Relaxed structures: NaBa4B3N6

In NaBa4B3N6, one Ba atom in 16 was replaced by K, Sr or Y. All runs used one cell of 56 atoms, in which the atoms and the lattice relaxed.

NaBa4B3N6 (Im-3m), relaxed in r2SCAN+D3(BJ):
{"group": "Im-3m", "cell": {"a": 7.879}, "sites": [["B", "6b", 0, 0, 0.5], ["Ba", "8c", 0.25, 0.25, 0.25], ["N", "12e", 0, 0, 0.3292], ["Na", "2a", 0, 0, 0]]}

K substituting for Ba in NaBa4B3N6 (Im-3m), 1 in 16, spin-polarized, relaxed in r2SCAN:
{"group": "R-3m", "cell": {"a": 11.152, "c": 27.533}, "sites": [["B", "18h", 0.0006, 0.5003, 0.1251], ["B", "18h", 0.0031, 0.5015, 0.3758], ["Ba", "3b", 0, 0, 0.5], ["Ba", "6c", 0, 0, 0.2492], ["Ba", "9d", 0, 0.5, 0.5], ["Ba", "9e", 0, 0.5, 0], ["Ba", "18h", 0.0058, 0.5029, 0.7479], ["K", "3a", 0, 0, 0], ["N", "18h", 0.1068, 0.5534, 0.5944], ["N", "18h", 0.1091, 0.2183, 0.6798], ["N", "18h", 0.1101, 0.2202, 0.4295], ["N", "18h", 0.1105, 0.221, 0.1795], ["Na", "6c", 0, 0, 0.1222], ["Na", "6c", 0, 0, 0.3755]]}

K substituting for Ba in NaBa4B3N6 (Im-3m), 1 in 16, spin-polarized, relaxed in PBEsol:
{"group": "R-3m", "cell": {"a": 11.04, "c": 27.296}, "sites": [["B", "18h", 0.0004, 0.5002, 0.1252], ["B", "18h", 0.0033, 0.5016, 0.3758], ["Ba", "3b", 0, 0, 0.5], ["Ba", "6c", 0, 0, 0.2493], ["Ba", "9d", 0, 0.5, 0.5], ["Ba", "9e", 0, 0.5, 0], ["Ba", "18h", 0.0057, 0.5028, 0.748], ["K", "3a", 0, 0, 0], ["N", "18h", 0.1078, 0.5539, 0.5939], ["N", "18h", 0.1084, 0.2169, 0.6793], ["N", "18h", 0.1094, 0.2188, 0.4292], ["N", "18h", 0.1096, 0.2193, 0.1791], ["Na", "6c", 0, 0, 0.1227], ["Na", "6c", 0, 0, 0.3755]]}

K substituting for Ba in NaBa4B3N6 (Im-3m), 1 in 16, spin-polarized, relaxed in r2SCAN+D3(BJ):
{"group": "R-3m", "cell": {"a": 11.102, "c": 27.401}, "sites": [["B", "18h", 0.0006, 0.5003, 0.1252], ["B", "18h", 0.003, 0.5015, 0.3757], ["Ba", "3b", 0, 0, 0.5], ["Ba", "6c", 0, 0, 0.2492], ["Ba", "9d", 0, 0.5, 0.5], ["Ba", "9e", 0, 0.5, 0], ["Ba", "18h", 0.0058, 0.5029, 0.7479], ["K", "3a", 0, 0, 0], ["N", "18h", 0.1075, 0.5538, 0.5945], ["N", "18h", 0.1089, 0.2178, 0.6797], ["N", "18h", 0.1099, 0.2199, 0.4295], ["N", "18h", 0.1103, 0.2206, 0.1793], ["Na", "6c", 0, 0, 0.1222], ["Na", "6c", 0, 0, 0.3755]]}

Sr substituting for Ba in NaBa4B3N6 (Im-3m), 1 in 16, relaxed in r2SCAN:
{"group": "R-3m", "cell": {"a": 11.198, "c": 27.136}, "sites": [["B", "18h", 0, 0.5, 0.6253], ["B", "18h", 0.003, 0.5015, 0.126], ["Ba", "3a", 0, 0, 0], ["Ba", "6c", 0, 0, 0.2504], ["Ba", "9d", 0, 0.5, 0.5], ["Ba", "9e", 0, 0.5, 0], ["Ba", "18h", 0.0018, 0.5009, 0.2489], ["N", "18h", 0.1063, 0.2127, 0.4329], ["N", "18h", 0.1095, 0.2189, 0.1809], ["N", "18h", 0.1099, 0.2198, 0.6794], ["N", "18h", 0.1101, 0.2201, 0.9299], ["Na", "6c", 0, 0, 0.125], ["Na", "6c", 0, 0, 0.3771], ["Sr", "3b", 0, 0, 0.5]]}

Sr substituting for Ba in NaBa4B3N6 (Im-3m), 1 in 16, relaxed in PBEsol:
{"group": "R-3m", "cell": {"a": 11.093, "c": 26.879}, "sites": [["B", "18h", 0, 0.5, 0.3747], ["B", "18h", 0.0028, 0.5014, 0.126], ["Ba", "3a", 0, 0, 0], ["Ba", "6c", 0, 0, 0.2504], ["Ba", "9d", 0, 0.5, 0.5], ["Ba", "9e", 0, 0.5, 0], ["Ba", "18h", 0.0019, 0.5009, 0.2489], ["N", "18h", 0.1058, 0.2115, 0.4325], ["N", "18h", 0.1086, 0.2172, 0.1805], ["N", "18h", 0.1091, 0.2182, 0.679], ["N", "18h", 0.1093, 0.2187, 0.9295], ["Na", "6c", 0, 0, 0.1251], ["Na", "6c", 0, 0, 0.3768], ["Sr", "3b", 0, 0, 0.5]]}

Sr substituting for Ba in NaBa4B3N6 (Im-3m), 1 in 16, relaxed in r2SCAN+D3(BJ):
{"group": "R-3m", "cell": {"a": 11.15, "c": 27.012}, "sites": [["B", "18h", 0, 0.5, 0.6253], ["B", "18h", 0.003, 0.5015, 0.126], ["Ba", "3a", 0, 0, 0], ["Ba", "6c", 0, 0, 0.2504], ["Ba", "9d", 0, 0.5, 0.5], ["Ba", "9e", 0, 0.5, 0], ["Ba", "18h", 0.0018, 0.5009, 0.2489], ["N", "18h", 0.1061, 0.2123, 0.4328], ["N", "18h", 0.1093, 0.2185, 0.1808], ["N", "18h", 0.1097, 0.2194, 0.6793], ["N", "18h", 0.1099, 0.2198, 0.9298], ["Na", "6c", 0, 0, 0.1251], ["Na", "6c", 0, 0, 0.377], ["Sr", "3b", 0, 0, 0.5]]}

Y substituting for Ba in NaBa4B3N6 (Im-3m), 1 in 16, relaxed in r2SCAN:
{"group": "R-3m", "cell": {"a": 11.187, "c": 26.883}, "sites": [["B", "18h", 0.0007, 0.5003, 0.374], ["B", "18h", 0.0107, 0.5054, 0.1288], ["Ba", "3a", 0, 0, 0], ["Ba", "6c", 0, 0, 0.2509], ["Ba", "9d", 0, 0.5, 0.5], ["Ba", "9e", 0, 0.5, 0], ["Ba", "18h", 0.0012, 0.5006, 0.2485], ["N", "18h", 0.0981, 0.1962, 0.4408], ["N", "18h", 0.1097, 0.2193, 0.6782], ["N", "18h", 0.1101, 0.2202, 0.1823], ["N", "18h", 0.1106, 0.2211, 0.9301], ["Na", "6c", 0, 0, 0.1252], ["Na", "6c", 0, 0, 0.3781], ["Y", "3b", 0, 0, 0.5]]}

Y substituting for Ba in NaBa4B3N6 (Im-3m), 1 in 16, relaxed in PBEsol:
{"group": "R-3m", "cell": {"a": 11.083, "c": 26.619}, "sites": [["B", "18h", 0.0007, 0.5003, 0.374], ["B", "18h", 0.01, 0.505, 0.1287], ["Ba", "3a", 0, 0, 0], ["Ba", "6c", 0, 0, 0.251], ["Ba", "9d", 0, 0.5, 0.5], ["Ba", "9e", 0, 0.5, 0], ["Ba", "18h", 0.0013, 0.5007, 0.2483], ["N", "18h", 0.0977, 0.1954, 0.4404], ["N", "18h", 0.1089, 0.2178, 0.6777], ["N", "18h", 0.109, 0.2179, 0.182], ["N", "18h", 0.1099, 0.2197, 0.9297], ["Na", "6c", 0, 0, 0.1253], ["Na", "6c", 0, 0, 0.3778], ["Y", "3b", 0, 0, 0.5]]}

Y substituting for Ba in NaBa4B3N6 (Im-3m), 1 in 16, relaxed in r2SCAN+D3(BJ):
{"group": "R-3m", "cell": {"a": 11.141, "c": 26.753}, "sites": [["B", "18h", 0.0006, 0.5003, 0.3741], ["B", "18h", 0.0105, 0.5053, 0.1287], ["Ba", "3a", 0, 0, 0], ["Ba", "6c", 0, 0, 0.251], ["Ba", "9d", 0, 0.5, 0.5], ["Ba", "9e", 0, 0.5, 0], ["Ba", "18h", 0.0011, 0.5005, 0.2485], ["N", "18h", 0.0981, 0.1961, 0.4406], ["N", "18h", 0.1095, 0.219, 0.6781], ["N", "18h", 0.1099, 0.2197, 0.1823], ["N", "18h", 0.1103, 0.2207, 0.93], ["Na", "6c", 0, 0, 0.1252], ["Na", "6c", 0, 0, 0.378], ["Y", "3b", 0, 0, 0.5]]}
